Relaxed structures: TaMoRhPt

In TaMoRhPt, every Rh atom was replaced by Co, Ni or Au. Each began in the structure of TaMoRhPt, and the atoms and the lattice relaxed within its symmetry.

TaMoRhPt (Pmmm), relaxed in r2SCAN (our DFT code):
{"group": "Pmmm", "cell": {"a": 3.912, "b": 3.919, "c": 3.993}, "sites": [["Mo", "1f", 0.5, 0.5, 0], ["Pt", "1g", 0, 0.5, 0.5], ["Rh", "1d", 0.5, 0, 0.5], ["Ta", "1a", 0, 0, 0]]}

TaMoRhPt (Pmmm), relaxed in LDA (VASP):
{"group": "Pmmm", "cell": {"a": 3.868, "b": 3.879, "c": 3.956}, "sites": [["Mo", "1f", 0.5, 0.5, 0], ["Pt", "1g", 0, 0.5, 0.5], ["Rh", "1d", 0.5, 0, 0.5], ["Ta", "1a", 0, 0, 0]]}

TaMoRhPt (Pmmm), relaxed in r2SCAN+rVV10 (VASP):
{"group": "Pmmm", "cell": {"a": 3.909, "b": 3.914, "c": 3.989}, "sites": [["Mo", "1f", 0.5, 0.5, 0], ["Pt", "1g", 0, 0.5, 0.5], ["Rh", "1d", 0.5, 0, 0.5], ["Ta", "1a", 0, 0, 0]]}

TaMoRhPt (Pmmm), relaxed in SCAN+rVV10 (VASP):
{"group": "Pmmm", "cell": {"a": 3.885, "b": 3.885, "c": 3.955}, "sites": [["Mo", "1f", 0.5, 0.5, 0], ["Pt", "1g", 0, 0.5, 0.5], ["Rh", "1d", 0.5, 0, 0.5], ["Ta", "1a", 0, 0, 0]]}

TaMoRhPt (Pmmm), relaxed in HSE06 (our DFT code):
{"group": "Pmmm", "cell": {"a": 3.893, "b": 3.901, "c": 3.985}, "sites": [["Mo", "1f", 0.5, 0.5, 0], ["Pt", "1g", 0, 0.5, 0.5], ["Rh", "1d", 0.5, 0, 0.5], ["Ta", "1a", 0, 0, 0]]}

TaMoRhPt (Pmmm), relaxed in rev-vdW-DF2 (CP2K):
{"group": "Pmmm", "cell": {"a": 3.928, "b": 3.932, "c": 4.005}, "sites": [["Mo", "1f", 0.5, 0.5, 0], ["Pt", "1d", 0.5, 0, 0.5], ["Rh", "1g", 0, 0.5, 0.5], ["Ta", "1a", 0, 0, 0]]}

TaMoCoPt (Pmmm), relaxed in PBEsol (our DFT code):
{"group": "Pmmm", "cell": {"a": 3.807, "b": 3.828, "c": 3.916}, "sites": [["Co", "1g", 0, 0.5, 0.5], ["Mo", "1f", 0.5, 0.5, 0], ["Pt", "1d", 0.5, 0, 0.5], ["Ta", "1a", 0, 0, 0]]}

TaMoCoPt (Pmmm), relaxed in LDA (VASP):
{"group": "Pmmm", "cell": {"a": 3.786, "b": 3.8, "c": 3.899}, "sites": [["Co", "1g", 0, 0.5, 0.5], ["Mo", "1f", 0.5, 0.5, 0], ["Pt", "1d", 0.5, 0, 0.5], ["Ta", "1a", 0, 0, 0]]}

TaMoCoPt (Pmmm), relaxed in r2SCAN+rVV10 (VASP):
{"group": "Pmmm", "cell": {"a": 3.815, "b": 3.849, "c": 3.934}, "sites": [["Co", "1g", 0, 0.5, 0.5], ["Mo", "1f", 0.5, 0.5, 0], ["Pt", "1d", 0.5, 0, 0.5], ["Ta", "1a", 0, 0, 0]]}

TaMoCoPt (Pmmm), relaxed in SCAN+rVV10 (VASP):
{"group": "Pmmm", "cell": {"a": 3.789, "b": 3.823, "c": 3.903}, "sites": [["Co", "1g", 0, 0.5, 0.5], ["Mo", "1f", 0.5, 0.5, 0], ["Pt", "1d", 0.5, 0, 0.5], ["Ta", "1a", 0, 0, 0]]}

TaMoCoPt (Pmmm), relaxed in HSE06 (our DFT code):
{"group": "Pmmm", "cell": {"a": 3.786, "b": 3.857, "c": 3.936}, "sites": [["Co", "1g", 0, 0.5, 0.5], ["Mo", "1f", 0.5, 0.5, 0], ["Pt", "1d", 0.5, 0, 0.5], ["Ta", "1a", 0, 0, 0]]}

TaMoNiPt (Pmmm), relaxed in r2SCAN+rVV10 (VASP):
{"group": "Pmmm", "cell": {"a": 3.805, "b": 3.851, "c": 3.976}, "sites": [["Mo", "1f", 0.5, 0.5, 0], ["Ni", "1g", 0, 0.5, 0.5], ["Pt", "1d", 0.5, 0, 0.5], ["Ta", "1a", 0, 0, 0]]}

TaMoNiPt (Pmmm), relaxed in SCAN+rVV10 (VASP):
{"group": "Pmmm", "cell": {"a": 3.783, "b": 3.82, "c": 3.942}, "sites": [["Mo", "1f", 0.5, 0.5, 0], ["Ni", "1g", 0, 0.5, 0.5], ["Pt", "1d", 0.5, 0, 0.5], ["Ta", "1a", 0, 0, 0]]}

TaMoAuPt (Pmmm), relaxed in PBEsol (our DFT code):
{"group": "Pmmm", "cell": {"a": 3.838, "b": 3.938, "c": 4.19}, "sites": [["Au", "1g", 0, 0.5, 0.5], ["Mo", "1f", 0.5, 0.5, 0], ["Pt", "1d", 0.5, 0, 0.5], ["Ta", "1a", 0, 0, 0]]}

TaMoAuPt (Pmmm), relaxed in LDA (VASP):
{"group": "Pmmm", "cell": {"a": 3.821, "b": 3.914, "c": 4.172}, "sites": [["Au", "1g", 0, 0.5, 0.5], ["Mo", "1f", 0.5, 0.5, 0], ["Pt", "1d", 0.5, 0, 0.5], ["Ta", "1a", 0, 0, 0]]}

TaMoAuPt (Pmmm), relaxed in r2SCAN+rVV10 (VASP):
{"group": "Pmmm", "cell": {"a": 3.849, "b": 3.954, "c": 4.219}, "sites": [["Au", "1g", 0, 0.5, 0.5], ["Mo", "1f", 0.5, 0.5, 0], ["Pt", "1d", 0.5, 0, 0.5], ["Ta", "1a", 0, 0, 0]]}

TaMoAuPt (Pmmm), relaxed in SCAN+rVV10 (VASP):
{"group": "Pmmm", "cell": {"a": 3.825, "b": 3.901, "c": 4.183}, "sites": [["Au", "1g", 0, 0.5, 0.5], ["Mo", "1f", 0.5, 0.5, 0], ["Pt", "1d", 0.5, 0, 0.5], ["Ta", "1a", 0, 0, 0]]}

TaMoAuPt (Pmmm), relaxed in HSE06 (our DFT code):
{"group": "Pmmm", "cell": {"a": 3.82, "b": 3.935, "c": 4.251}, "sites": [["Au", "1g", 0, 0.5, 0.5], ["Mo", "1f", 0.5, 0.5, 0], ["Pt", "1d", 0.5, 0, 0.5], ["Ta", "1a", 0, 0, 0]]}

TaMoAuPt (Pmmm), relaxed in rev-vdW-DF2 (CP2K):
{"group": "Pmmm", "cell": {"a": 3.873, "b": 3.976, "c": 4.212}, "sites": [["Au", "1g", 0, 0.5, 0.5], ["Mo", "1f", 0.5, 0.5, 0], ["Pt", "1d", 0.5, 0, 0.5], ["Ta", "1a", 0, 0, 0]]}

TaMoAuPt (Pmmm), held on the lattice of TaMoRhPt, relaxed in r2SCAN (our DFT code):
{"group": "Pmmm", "cell": {"a": 3.912, "b": 3.919, "c": 3.993}, "sites": [["Au", "1d", 0.5, 0, 0.5], ["Mo", "1f", 0.5, 0.5, 0], ["Pt", "1g", 0, 0.5, 0.5], ["Ta", "1a", 0, 0, 0]]}

TaMoAuPt (Pmmm), held on the lattice of TaMoRhPt, relaxed in PBEsol (our DFT code):
{"group": "Pmmm", "cell": {"a": 3.89, "b": 3.899, "c": 3.972}, "sites": [["Au", "1d", 0.5, 0, 0.5], ["Mo", "1f", 0.5, 0.5, 0], ["Pt", "1g", 0, 0.5, 0.5], ["Ta", "1a", 0, 0, 0]]}

TaMoAuPt (Pmmm), held on the lattice of TaMoRhPt, relaxed in LDA (VASP):
{"group": "Pmmm", "cell": {"a": 3.868, "b": 3.879, "c": 3.956}, "sites": [["Au", "1d", 0.5, 0, 0.5], ["Mo", "1f", 0.5, 0.5, 0], ["Pt", "1g", 0, 0.5, 0.5], ["Ta", "1a", 0, 0, 0]]}

TaMoAuPt (Pmmm), held on the lattice of TaMoRhPt, relaxed in r2SCAN+rVV10 (VASP):
{"group": "Pmmm", "cell": {"a": 3.909, "b": 3.914, "c": 3.989}, "sites": [["Au", "1d", 0.5, 0, 0.5], ["Mo", "1f", 0.5, 0.5, 0], ["Pt", "1g", 0, 0.5, 0.5], ["Ta", "1a", 0, 0, 0]]}

TaMoAuPt (Pmmm), held on the lattice of TaMoRhPt, relaxed in SCAN+rVV10 (VASP):
{"group": "Pmmm", "cell": {"a": 3.884, "b": 3.886, "c": 3.955}, "sites": [["Au", "1d", 0.5, 0, 0.5], ["Mo", "1f", 0.5, 0.5, 0], ["Pt", "1g", 0, 0.5, 0.5], ["Ta", "1a", 0, 0, 0]]}

TaMoAuPt (Pmmm), held on the lattice of TaMoRhPt, relaxed in HSE06 (our DFT code):
{"group": "Pmmm", "cell": {"a": 3.894, "b": 3.902, "c": 3.983}, "sites": [["Au", "1d", 0.5, 0, 0.5], ["Mo", "1f", 0.5, 0.5, 0], ["Pt", "1g", 0, 0.5, 0.5], ["Ta", "1a", 0, 0, 0]]}
